Crystal record: Ta5V3N8 (Amm2)

This crystal was derived from NbN (P63/mmc) by replacing 62.5% of the Nb by Ta in an ordered pattern, then replacing Nb by V.

Method
Structure relaxed by r2SCAN in a DFT program. Relaxed separately: the hybrid HSE06, PBEsol and the machine-learned potential MACE-MPA-0.

Computing times, on virtual CPUs of a shared AMD EPYC server
Method | k-points | One run
r2SCAN | 6×6×6 | 1.9 min on 1 CPU
PBEsol | 6×6×6 | 65 s on 1 CPU
r2SCAN+SOC | 6×6×6 | 2.8 min on 2 CPUs
HSE06 | 6×6×6 | 1.9 min on 6 CPUs
MACE-MPA-0 | n/a | under 1 s on 1 CPU
One run is the wall time to compute the 16-atom cell from scratch, at fixed geometry with those k-points, plus any analysis of its bands, orbitals and charges, which differs between methods.

HSE06 tends to make a metal's bands too wide and its moments too large, so a GGA is often nearer to measurement. The density of states is a broadened average over interpolated bands, and can be 20% or more from the value at the Fermi level itself.

Structure
Orthorhombic, Amm2 (No. 38), with a = 5.453 Å, b = 5.797 Å, c = 10.010 Å
N 8f (0.247, 0.247, 0.2509), 4c (0.247, 0, 0.4987), 4c (0.248, 0, 0.0000)
V 2a (0, 0, 0.3308), 2a (0, 0, 0.8308), 2b (1/2, 0, 0.1670)
Ta 4d (0, 0.248, 0.0857), 4e (1/2, 0.252, 0.4150), 2b (1/2, 0, 0.6691)

Properties
Property | Method and value
Formation energy (eV/atom) | r2SCAN gives −1.246, HSE06 gives −1.203, PBEsol gives −1.245, MACE-MPA-0 gives −1.052
Volume per atom (Å³) | r2SCAN gives 9.89, HSE06 gives 9.76, PBEsol gives 9.73, MACE-MPA-0 gives 9.93
Bulk modulus (GPa) | r2SCAN gives 348, PBEsol gives 354, MACE-MPA-0 gives 297
Density of states within 0.4 eV of E_F (states/eV per atom) | r2SCAN gives 0.23, HSE06 gives 0.14, PBEsol gives 0.28
Shear modulus (GPa) | r2SCAN gives 226, PBEsol gives 222, MACE-MPA-0 gives 161
Debye temperature from elasticity (K) | r2SCAN gives 660, PBEsol gives 653, MACE-MPA-0 gives 560
Highest phonon at Γ (cm⁻¹) | PBEsol gives 724, MACE-MPA-0 gives 672

It has no band gap in r2SCAN, and the states at the Fermi level are mainly V d and Ta d. It has none in HSE06 either.

Stability
At 0 K, PBEsol finds no imaginary vibration at the zone centre.